Relaxed structures: CsGeBiBr6

Films of CsGeBiBr6 with (11-20) faces were cut to different thicknesses. Each has the bulk's composition, and bare surfaces. Indices refer to the conventional cell of the ordered crystal (P312). The in-plane lattice was held at the bulk's, and all atoms relaxed.

The (11-20) surface of CsGeBiBr6 (P312), 3.6 Å film, relaxed in PBEsol:
9
Lattice="8.0428 0 0 0 12.5583 0 0 0 15.7791" pbc="T T F"
Br 3.213 0.167 5.925
Br 6.062 3.492 7.007
Br 5.75 8.944 7.146
Bi 4.021 1.911 7.89
Cs 0 6.312 7.89
Ge 4.021 10.524 7.89
Br 2.293 8.944 8.633
Br 1.981 3.492 8.772
Br 4.829 0.167 9.854

The (11-20) surface of CsGeBiBr6 (P312), 3.6 Å film, relaxed in r2SCAN:
9
Lattice="8.2001 0 0 0 12.6679 0 0 0 15.7791" pbc="T T F"
Br 3.151 0.261 5.954
Br 6.098 3.55 6.859
Br 5.803 8.972 7.14
Bi 4.1 1.962 7.89
Cs 0 6.267 7.89
Ge 4.1 10.543 7.89
Br 2.397 8.972 8.64
Br 2.102 3.55 8.92
Br 5.049 0.261 9.825

The (11-20) surface of CsGeBiBr6 (P312), 7.3 Å film, relaxed in PBEsol:
18
Lattice="8.0428 0 0 0 12.5583 0 0 0 19.4052" pbc="T T F"
Br 6.04 3.064 6.471
Br 2.46 0.735 7.508
Br 6.135 12.093 7.766
Ge 3.88 10.625 8.006
Br 5.117 8.405 8.252
Bi 4.773 1.943 8.528
Cs 7.538 5.798 8.842
Br 1.408 9.05 8.807
Br 3.961 4.8 8.902
Br 4.082 11.079 10.503
Br 6.634 2.771 10.598
Cs 0.504 12.077 10.563
Bi 3.269 8.222 10.877
Br 2.926 2.126 11.153
Ge 4.163 4.346 11.399
Br 1.908 5.814 11.64
Br 5.583 7.015 11.897
Br 2.003 9.343 12.934

The (11-20) surface of CsGeBiBr6 (P312), 7.3 Å film, relaxed in r2SCAN:
18
Lattice="8.2001 0 0 0 12.6679 0 0 0 19.4052" pbc="T T F"
Br 6.034 3.134 6.394
Br 2.441 1.008 7.439
Br 6.163 12.188 7.562
Ge 4.018 10.644 7.899
Br 5.257 8.516 8.072
Bi 4.845 1.954 8.439
Br 1.391 8.954 8.896
Br 3.999 4.806 9.008
Cs 7.696 5.802 8.97
Br 4.201 11.14 10.397
Cs 0.504 12.136 10.435
Br 6.809 2.62 10.509
Bi 3.355 8.288 10.966
Br 2.943 2.182 11.333
Ge 4.182 4.31 11.506
Br 2.037 5.854 11.844
Br 5.759 7.342 11.966
Br 2.166 9.468 13.012

The (11-20) surface of CsGeBiBr6 (P312), 10.9 Å film, relaxed in PBEsol:
27
Lattice="8.0428 0 0 0 12.5583 0 0 0 23.0312" pbc="T T F"
Br 2.191 3.332 5.905
Br 5.043 0.125 6.761
Br 5.686 8.841 6.773
Cs 0.065 6.176 7.831
Ge 4.098 10.359 7.854
Bi 3.19 1.923 7.961
Br 1.448 12.476 8.364
Br 2.235 8.534 9.32
Br 1.802 3.701 9.824
Br 5.403 2.545 9.854
Br 5.429 10.596 10.055
Br 5.52 6.366 10.317
Cs 0 0.749 11.516
Ge 4.021 4.157 11.516
Bi 4.021 8.404 11.516
Br 2.522 6.366 12.714
Br 2.614 10.596 12.977
Br 2.64 2.545 13.178
Br 6.241 3.701 13.208
Br 5.808 8.534 13.711
Br 6.595 12.476 14.668
Bi 4.853 1.923 15.07
Cs 7.978 6.176 15.2
Ge 3.945 10.359 15.178
Br 3 0.125 16.271
Br 2.357 8.841 16.258
Br 5.852 3.332 17.126

The (11-20) surface of CsGeBiBr6 (P312), 14.5 Å film, relaxed in PBEsol:
36
Lattice="8.0428 0 0 0 12.5583 0 0 0 26.6573" pbc="T T F"
Br 6.08 9.187 6.313
Br 5.767 4.048 6.709
Br 2.774 0.391 7.377
Br 6.64 0.107 7.583
Ge 5 10.529 8.015
Cs 7.97 6.672 8.106
Bi 4.708 2.129 8.301
Br 3.095 8.361 8.814
Br 2.579 3.725 9.421
Br 6.5 9.713 10.015
Cs 0.8 0.189 10.422
Br 5.919 5.856 10.832
Br 5.671 1.979 10.977
Bi 4.305 8.149 11.34
Ge 3.946 4.074 11.819
Br 2.398 6.337 12.298
Br 2.814 10.385 12.323
Br 2.143 2.357 12.937
Br 5.9 8.636 13.721
Br 5.229 4.106 14.334
Br 5.644 0.058 14.359
Ge 4.096 10.353 14.839
Bi 3.738 1.87 15.317
Br 2.372 8.258 15.68
Br 2.124 12.135 15.825
Cs 7.243 6.468 16.235
Br 1.543 3.434 16.643
Br 5.463 10.004 17.236
Br 4.948 2.082 17.843
Bi 3.335 8.408 18.357
Cs 0.073 0.393 18.551
Ge 3.043 4.25 18.643
Br 1.403 6.386 19.074
Br 5.269 6.67 19.281
Br 2.275 10.327 19.949
Br 1.962 2.908 20.345
